Relaxed structures: LaYTa2O8

Biaxial strain was applied to LaYTa2O8 in the (001) plane. Positive strain is tensile. Indices refer to the conventional cell of the ordered crystal (P2). The atoms and the rest of the lattice relaxed, so that the only stress is the imposed one.

LaYTa2O8 (P2), +0.8% biaxial strain in the (001) plane, relaxed in PBE (VASP):
{"group": "P2", "cell": {"a": 5.283, "b": 5.716, "c": 5.396, "beta": 96.51}, "sites": [["La", "1b", 0, 0.7687, 0.5], ["O", "2e", 0.2523, 0.1057, 0.3498], ["O", "2e", 0.2526, 0.9044, 0.8691], ["O", "2e", 0.2724, 0.4258, 0.7571], ["O", "2e", 0.2856, 0.5664, 0.2542], ["Ta", "1c", 0.5, 0.684, 0], ["Ta", "1d", 0.5, 0.3153, 0.5], ["Y", "1a", 0, 0.2274, 0]]}

LaYTa2O8 (P2), +1.6% biaxial strain in the (001) plane, relaxed in PBE (VASP):
{"group": "P2", "cell": {"a": 5.325, "b": 5.761, "c": 5.366, "beta": 96.37}, "sites": [["La", "1b", 0, 0.7689, 0.5], ["O", "2e", 0.2518, 0.1091, 0.3505], ["O", "2e", 0.2525, 0.9011, 0.8698], ["O", "2e", 0.2741, 0.4237, 0.7615], ["O", "2e", 0.2899, 0.5694, 0.2599], ["Ta", "1c", 0.5, 0.6832, 0], ["Ta", "1d", 0.5, 0.3163, 0.5], ["Y", "1a", 0, 0.2251, 0]]}

LaYTa2O8 (P2), +2.4% biaxial strain in the (001) plane, relaxed in PBE (VASP):
{"group": "P2", "cell": {"a": 5.335, "b": 5.806, "c": 5.367, "beta": 96.17}, "sites": [["La", "1c", 0.5, 0.2311, 0], ["O", "2e", 0.1296, 0.1023, 0.7475], ["O", "2e", 0.2341, 0.5785, 0.7241], ["O", "2e", 0.2655, 0.4275, 0.2942], ["O", "2e", 0.351, 0.8875, 0.2515], ["Ta", "1b", 0, 0.3175, 0.5], ["Ta", "1d", 0.5, 0.6828, 0.5], ["Y", "1a", 0, 0.7772, 0]]}

LaYTa2O8 (P2), +2.4% biaxial strain in the (001) plane, other dimensions held, relaxed in PBE (VASP):
{"group": "P2", "cell": {"a": 5.367, "b": 5.806, "c": 5.429, "beta": 96.76}, "sites": [["La", "1b", 0, 0.7697, 0.5], ["O", "2e", 0.251, 0.1145, 0.3521], ["O", "2e", 0.2512, 0.8955, 0.8719], ["O", "2e", 0.2767, 0.4203, 0.765], ["O", "2e", 0.2949, 0.5747, 0.2648], ["Ta", "1c", 0.5, 0.6797, 0], ["Ta", "1d", 0.5, 0.3201, 0.5], ["Y", "1a", 0, 0.2205, 0]]}
